Relaxed structures: MoCr8

The outermost plane of Cr on both faces of a (101) film of MoCr8 was replaced by V, Fe or W. The film has 27 atoms in its cell. They relaxed, at the in-plane lattice that an earlier step gave it.

A (101) film of MoCr8, about 8 Å thick ({310} on the underlying cubic axes), relaxed in PBEsol:
27
Lattice="6.2259 0.0004 0 -0.3281 6.2173 0 0 0 20.2531" pbc="T T F"
Cr 1.737 0.478 6.739
Cr 3.426 2.656 6.69
Cr 5.512 4.458 6.739
Mo 5.572 0.621 7.265
Cr 1.381 2.692 7.437
Cr 3.283 4.697 7.437
Cr 3.243 0.823 8.3
Cr 5.247 2.936 8.3
Cr 0.984 4.973 8.324
Cr 1.014 1.038 9.237
Cr 4.915 5.15 9.237
Cr 2.923 3.133 9.25
Mo 4.912 1.247 10.127
Cr 0.673 3.341 10.127
Cr 2.597 5.369 10.127
Cr 2.584 1.455 11.016
Cr 4.581 3.56 11.016
Cr 0.347 5.577 11.003
Cr 2.286 3.738 11.929
Cr 0.355 1.67 11.953
Cr 4.249 5.775 11.953
Cr -0.013 4.014 12.816
Cr 1.889 6.019 12.816
Mo 4.252 1.872 12.988
Cr 1.861 2.015 13.514
Cr 3.984 4.253 13.514
Cr -0.157 6.055 13.563

A (101) film of MoCr8, about 8 Å thick ({310} on the underlying cubic axes), with V for the outermost Cr, relaxed in PBEsol:
27
Lattice="6.2259 0.0004 0 -0.3281 6.2173 0 0 0 19.8682" pbc="T T F"
V 1.764 0.391 6.447
V 3.417 2.665 6.402
V 5.601 4.436 6.447
Mo 5.554 0.638 7.107
Cr 1.358 2.694 7.286
Cr 3.279 4.719 7.286
Cr 3.247 0.824 8.108
Cr 5.247 2.932 8.108
Cr 0.995 4.962 8.145
Cr 1.015 1.035 9.036
Cr 4.918 5.15 9.036
Cr 2.926 3.13 9.056
Mo 4.912 1.247 9.934
Cr 0.672 3.34 9.934
Cr 2.598 5.371 9.934
Cr 2.583 1.458 10.833
Cr 4.578 3.561 10.833
Cr 0.344 5.58 10.812
Cr 2.275 3.748 11.723
Cr 0.351 1.669 11.76
Cr 4.249 5.779 11.76
Cr -0.009 3.991 12.582
Cr 1.912 6.016 12.582
Mo 4.27 1.855 12.761
V 1.834 2.103 13.421
V 3.895 4.275 13.421
V -0.147 6.045 13.466

A (101) film of MoCr8, about 8 Å thick ({310} on the underlying cubic axes), with Fe for the outermost Cr, spin-polarized, relaxed in PBEsol:
27
Lattice="6.2259 0.0004 0 -0.3281 6.2173 0 0 0 19.8682" pbc="T T F"
Fe 1.737 0.456 6.496
Fe 3.538 2.55 6.538
Fe 5.534 4.459 6.496
Mo 5.511 0.679 7.091
Cr 1.317 2.727 7.321
Cr 3.244 4.758 7.321
Cr 3.263 0.807 8.126
Cr 5.264 2.917 8.126
Cr 0.994 4.963 8.129
Cr 1.021 1.039 9.02
Cr 2.918 3.138 9.046
Cr 4.914 5.143 9.02
Mo 4.912 1.247 9.934
Cr 0.672 3.34 9.934
Cr 2.598 5.37 9.934
Cr 2.577 1.454 10.848
Cr 4.582 3.567 10.848
Cr 0.352 5.572 10.822
Cr 0.335 1.686 11.742
Cr 2.276 3.747 11.739
Cr 4.232 5.794 11.742
Cr 0.026 3.952 12.547
Cr 1.953 5.983 12.547
Mo 4.313 1.815 12.777
Fe -0.268 6.161 13.331
Fe 1.861 2.038 13.373
Fe 3.961 4.252 13.373

A (101) film of MoCr8, about 8 Å thick ({310} on the underlying cubic axes), with W for the outermost Cr, relaxed in PBEsol:
27
Lattice="6.2259 0.0004 0 -0.3281 6.2173 0 0 0 19.8682" pbc="T T F"
W 1.826 0.236 6.319
W 3.473 2.612 6.308
W 5.759 4.382 6.319
Mo 5.496 0.693 7.073
Cr 1.28 2.707 7.256
Cr 3.262 4.796 7.256
Cr 3.244 0.842 8.153
Cr 5.229 2.934 8.153
Cr 0.987 4.97 8.183
Cr 1.019 1.036 9.011
Cr 2.92 3.137 9.035
Cr 4.917 5.146 9.011
Mo 4.912 1.247 9.934
Cr 0.663 3.331 9.934
Cr 2.606 5.379 9.934
Cr 0.35 5.574 10.833
Cr 2.579 1.457 10.858
Cr 4.578 3.565 10.858
Cr 0.354 1.652 11.716
Cr 2.283 3.741 11.685
Cr 4.267 5.777 11.716
Cr 0.008 3.914 12.612
Cr 1.99 6.003 12.612
Mo 4.328 1.801 12.795
W 1.773 2.257 13.549
W 3.737 4.328 13.549
W -0.203 6.099 13.56
